Relaxed structures: CdSnSb2

Films of CdSnSb2 with (110) faces were cut to different thicknesses. Each has the bulk's composition, and bare surfaces. The in-plane lattice was held at the bulk's, and all atoms relaxed.

The (110) surface of CdSnSb2 (I-42d), 4.6 Å film, relaxed in r2SCAN:
8
Lattice="7.9783 0.0113 0 -2.5813 7.5492 0 0 0 15.3412" pbc="T T F"
Sb 4.244 2.756 5.996
Sb -1.076 6.444 6.472
Sn 3.847 0.308 7.19
Cd 6.419 3.729 7.459
Cd 2.43 3.723 7.882
Sn 7.836 0.314 8.151
Sb 2.913 6.45 8.869
Sb 0.255 2.75 9.345

The (110) surface of CdSnSb2 (I-42d), 4.6 Å film, relaxed in PBEsol:
8
Lattice="7.9291 0 0 -2.5761 7.499 0 0 0 15.3412" pbc="T T F"
Sb 4.236 2.744 6.001
Sb -1.096 6.382 6.471
Sn 3.803 0.307 7.202
Cd 6.39 3.69 7.473
Cd 2.425 3.69 7.868
Sn 7.767 0.307 8.139
Sb 2.869 6.382 8.87
Sb 0.271 2.744 9.34

The (110) surface of CdSnSb2 (I-42d), 9.2 Å film, relaxed in r2SCAN:
16
Lattice="7.9783 0.0113 0 -2.5813 7.5492 0 0 0 19.948" pbc="T T F"
Sb 3.976 2.795 6.052
Sb -1.258 6.708 6.336
Cd 6.326 3.969 7.019
Sn 3.813 0.267 7.093
Cd 2.896 3.539 8.593
Sb 0.152 2.804 8.831
Sn -2.468 7.506 8.773
Sb 2.871 6.424 8.893
Sb 4.162 2.649 11.055
Sb -1.139 6.579 11.117
Sn -1.178 3.731 11.175
Cd 1.606 7.313 11.355
Cd 7.617 0.194 12.929
Sn 2.523 4.042 12.855
Sb 0.032 2.933 13.611
Sb 2.686 6.569 13.896

The (110) surface of CdSnSb2 (I-42d), 9.2 Å film, relaxed in PBEsol:
16
Lattice="7.9291 0 0 -2.5761 7.499 0 0 0 19.948" pbc="T T F"
Sb 3.948 2.767 6.071
Sb -1.262 6.661 6.363
Cd 6.263 3.944 7.054
Sn 3.786 0.258 7.155
Cd 2.883 3.497 8.589
Sb 0.157 2.805 8.819
Sn -2.462 7.464 8.793
Sb 2.846 6.348 8.937
Sb 4.134 2.598 11.011
Sb -1.131 6.555 11.129
Sn -1.174 3.715 11.154
Cd 1.595 7.247 11.359
Sn 2.498 4.007 12.793
Cd 7.551 0.195 12.894
Sb 0.026 2.911 13.584
Sb 2.66 6.517 13.877

The (110) surface of CdSnSb2 (I-42d), 13.8 Å film, relaxed in r2SCAN:
24
Lattice="7.9783 0.0113 0 -2.5813 7.5492 0 0 0 24.5548" pbc="T T F"
Sb 3.951 2.854 6.011
Sb -1.319 6.72 6.379
Sn 3.757 0.326 7.043
Cd 6.305 3.964 7.048
Cd 2.874 3.575 8.552
Sb 2.795 6.446 8.809
Sn -2.546 7.503 8.809
Sb 0.142 2.795 8.859
Sb 4.128 2.796 11.012
Sb -1.194 6.57 11.138
Cd 1.464 7.512 11.118
Sn -1.174 3.726 11.199
Sn 2.815 3.731 13.355
Sb 2.795 6.575 13.417
Cd -2.525 7.506 13.437
Sb 0.138 2.79 13.543
Sb 4.131 2.801 15.696
Sb -1.194 6.44 15.745
Sn 1.443 7.509 15.746
Cd -1.115 3.569 16.002
Sn 7.746 0.332 17.512
Cd 2.316 3.958 17.506
Sb 2.67 6.725 18.176
Sb -0.038 2.848 18.544

The (110) surface of CdSnSb2 (I-42d), 13.8 Å film, relaxed in PBEsol:
24
Lattice="7.9291 0 0 -2.5761 7.499 0 0 0 24.5548" pbc="T T F"
Sb 3.935 2.827 6.048
Sb -1.324 6.667 6.438
Sn 3.729 0.318 7.124
Cd 6.25 3.933 7.116
Cd 2.857 3.524 8.556
Sb 0.146 2.787 8.883
Sb 2.763 6.36 8.865
Sn -2.548 7.453 8.855
Sb 4.096 2.772 10.994
Cd 1.44 7.471 11.113
Sn -1.167 3.71 11.219
Sb -1.19 6.545 11.172
Sn 2.797 3.71 13.336
Sb 2.775 6.545 13.383
Cd -2.525 7.471 13.442
Sb 0.131 2.772 13.561
Sb 4.111 2.787 15.672
Sb -1.201 6.36 15.69
Sn 1.417 7.453 15.7
Cd -1.108 3.524 15.999
Sn 7.694 0.318 17.431
Cd 2.285 3.933 17.439
Sb 2.641 6.667 18.117
Sb -0.029 2.827 18.507

The (110) surface of CdSnSb2 (I-42d), 18.4 Å film, relaxed in r2SCAN:
32
Lattice="7.9783 0.0113 0 -2.5813 7.5492 0 0 0 29.1615" pbc="T T F"
Sb 3.906 2.859 6.017
Sb -1.339 6.74 6.336
Sn 3.736 0.327 7.037
Cd 6.269 3.991 6.999
Cd 2.854 3.58 8.576
Sb 0.112 2.815 8.795
Sb 2.782 6.456 8.814
Sn -2.562 7.524 8.769
Sb 4.101 2.795 11.038
Sn -1.204 3.753 11.125
Sb -1.212 6.59 11.094
Cd 1.459 7.506 11.139
Sn 2.772 3.724 13.382
Sb 2.807 6.565 13.441
Cd -2.52 7.533 13.401
Sb 0.094 2.802 13.452
Sb 4.098 2.79 15.721
Sb -1.196 6.577 15.709
Cd -1.229 3.758 15.761
Sn 1.482 7.498 15.779
Cd 2.749 3.731 18.022
Sn -2.495 7.528 18.036
Sb 0.079 2.816 18.067
Sb 2.81 6.569 18.123
Sb 4.073 2.682 20.348
Sn -1.271 3.75 20.393
Sb -1.179 6.59 20.367
Cd 1.563 7.354 20.586
Sn 2.445 4.101 22.125
Cd 7.56 0.217 22.162
Sb -0.048 2.965 22.826
Sb 2.615 6.634 23.145

The (110) surface of CdSnSb2 (I-42d), 18.4 Å film, relaxed in PBEsol:
32
Lattice="7.9291 0 0 -2.5761 7.499 0 0 0 29.1615" pbc="T T F"
Sb 3.885 2.828 6.076
Sb -1.34 6.687 6.403
Sn 3.711 0.312 7.136
Cd 6.213 3.961 7.077
Cd 2.839 3.528 8.606
Sb 0.116 2.806 8.826
Sn -2.561 7.474 8.825
Sb 2.754 6.37 8.894
Sb 4.067 2.767 11.047
Sb -1.203 6.562 11.138
Sn -1.199 3.735 11.151
Cd 1.44 7.461 11.165
Sn 2.747 3.7 13.386
Sb 2.785 6.532 13.44
Cd -2.52 7.49 13.409
Sb 0.08 2.778 13.476
Sb 4.073 2.783 15.721
Sb -1.208 6.527 15.685
Cd -1.231 3.74 15.752
Sn 1.459 7.449 15.776
Sb 0.085 2.812 18.023
Cd 2.728 3.711 17.997
Sn -2.487 7.484 18.01
Sb 2.779 6.517 18.114
Sb 4.042 2.621 20.267
Sn -1.273 3.724 20.337
Sb -1.172 6.556 20.335
Cd 1.551 7.277 20.556
Sn 2.423 4.061 22.025
Cd 7.501 0.212 22.085
Sb -0.052 2.937 22.758
Sb 2.597 6.578 23.085
